Relaxed structures: Nb3Ga2

In Nb3Ga2, every Nb atom was replaced by Zr or Ta. Each began in the structure of Nb3Ga2, and the atoms and the lattice relaxed within its symmetry.

Nb3Ga2 (P4/mbm), relaxed in PBE (GPAW):
{"group": "P4/mbm", "cell": {"a": 6.946, "c": 3.516}, "sites": [["Ga", "4g", 0.1268, 0.3732, 0], ["Nb", "2a", 0, 0, 0], ["Nb", "4h", 0.175, 0.675, 0.5]]}

Nb3Ga2 (P4/mbm), relaxed in rSCAN (GPAW):
{"group": "P4/mbm", "cell": {"a": 6.9, "c": 3.507}, "sites": [["Ga", "4g", 0.1263, 0.3737, 0], ["Nb", "2a", 0, 0, 0], ["Nb", "4h", 0.1753, 0.6753, 0.5]]}

Zr3Ga2 (P4/mbm), relaxed in PBE (GPAW):
{"group": "P4/mbm", "cell": {"a": 7.364, "c": 3.698}, "sites": [["Ga", "4g", 0.1239, 0.3761, 0], ["Zr", "2a", 0, 0, 0], ["Zr", "4h", 0.1763, 0.6763, 0.5]]}

Ta3Ga2 (P4/mbm), relaxed in PBE (GPAW):
{"group": "P4/mbm", "cell": {"a": 6.924, "c": 3.519}, "sites": [["Ga", "4g", 0.1266, 0.3734, 0], ["Ta", "2a", 0, 0, 0], ["Ta", "4h", 0.1749, 0.675, 0.5]]}

Ta3Ga2 (P4/mbm), relaxed in rSCAN (GPAW):
{"group": "P4/mbm", "cell": {"a": 6.864, "c": 3.504}, "sites": [["Ga", "4g", 0.1262, 0.3738, 0], ["Ta", "2a", 0, 0, 0], ["Ta", "4h", 0.1752, 0.6752, 0.5]]}

Zr3Ga2 (P4/mbm), held on the lattice of Nb3Ga2, relaxed in PBE (GPAW):
{"group": "P4/mbm", "cell": {"a": 6.946, "c": 3.516}, "sites": [["Ga", "4g", 0.1232, 0.3768, 0], ["Zr", "2a", 0, 0, 0], ["Zr", "4h", 0.1768, 0.6768, 0.5]]}
